Relaxed structures: GdMnGe2O7

One point defect at a time was put into GdMnGe2O7: Gd-on-Mn antisite; Ar interstitial. The perfect cell has 44 atoms. Its lattice was held, and the atoms relaxed.

A neutral Gd-on-Mn antisite in GdMnGe2O7 (Cmme), 44-atom cell, spin-polarized, relaxed in PBEsol:
{"group": "C2/m", "cell": {"a": 12.329, "b": 13.388, "c": 7.836, "beta": 129.46}, "sites": [["Gd", "2c", 0, 0, 0.5], ["Gd", "4g", 0, 0.2497, 0], ["Gd", "4h", 0, 0.2531, 0.5], ["Ge", "8j", 0.2373, 0.3841, 0.4873], ["Ge", "8j", 0.2464, 0.1169, 0.0017], ["Mn", "2a", 0, 0, 0], ["Mn", "2b", 0, 0.5, 0], ["Mn", "2d", 0, 0.5, 0.5], ["O", "4i", 0.1547, 0.5, 0.9041], ["O", "4i", 0.1587, 0, 0.4129], ["O", "8j", 0.1143, 0.3961, 0.1967], ["O", "8j", 0.1188, 0.1031, 0.0399], ["O", "8j", 0.1233, 0.2934, 0.873], ["O", "8j", 0.1241, 0.397, 0.5541], ["O", "8j", 0.13, 0.2054, 0.3774], ["O", "8j", 0.1401, 0.1203, 0.7136]]}

A neutral Ar interstitial in GdMnGe2O7 (Cmme), 44-atom cell, spin-polarized, relaxed in PBEsol:
{"group": "I222", "cell": {"a": 7.836, "b": 9.518, "c": 13.388}, "sites": [["Ar", "2d", 0, 0.5, 0], ["Gd", "4g", 0, 0.2359, 0], ["Gd", "4h", 0, 0.2469, 0.5], ["Ge", "8k", 0.2377, 0.0072, 0.357], ["Ge", "8k", 0.2459, 0.4878, 0.6318], ["Mn", "8k", 0.006, 0.2497, 0.7496], ["O", "8k", 0.0672, 0.128, 0.3521], ["O", "8k", 0.0699, 0.3724, 0.6445], ["O", "8k", 0.0776, 0.1292, 0.1458], ["O", "8k", 0.0939, 0.3639, 0.8488], ["O", "8k", 0.2349, 0.125, 0.553], ["O", "8k", 0.2497, 0.1194, 0.9596], ["O", "8k", 0.2498, 0.0953, 0.756]]}
